Relaxed structures: GdYbAl2O6

Hydrostatic pressure was applied to GdYbAl2O6. The atoms and the lattice relaxed at each pressure.

GdYbAl2O6 (P-3m1), at 2.5 GPa, spin-polarized, relaxed in PBEsol (VASP):
{"group": "P-3m1", "cell": {"a": 3.418, "c": 11.347}, "sites": [["Al", "2d", "1/3", "2/3", 0.2552], ["Gd", "1a", 0, 0, 0], ["O", "2c", 0, 0, 0.2556], ["O", "2d", "1/3", "2/3", 0.0958], ["O", "2d", "1/3", "2/3", 0.4137], ["Yb", "1b", 0, 0, 0.5]]}

GdYbAl2O6 (P-3m1), at 5 GPa, spin-polarized, relaxed in PBEsol (VASP):
{"group": "P-3m1", "cell": {"a": 3.402, "c": 11.313}, "sites": [["Al", "2d", "1/3", "2/3", 0.2552], ["Gd", "1a", 0, 0, 0], ["O", "2c", 0, 0, 0.2556], ["O", "2d", "1/3", "2/3", 0.0959], ["O", "2d", "1/3", "2/3", 0.4136], ["Yb", "1b", 0, 0, 0.5]]}

GdYbAl2O6 (P-3m1), at 10 GPa, spin-polarized, relaxed in PBEsol (VASP):
{"group": "P-3m1", "cell": {"a": 3.373, "c": 11.247}, "sites": [["Al", "2d", "1/3", "2/3", 0.2552], ["Gd", "1a", 0, 0, 0], ["O", "2c", 0, 0, 0.2556], ["O", "2d", "1/3", "2/3", 0.0961], ["O", "2d", "1/3", "2/3", 0.4136], ["Yb", "1b", 0, 0, 0.5]]}
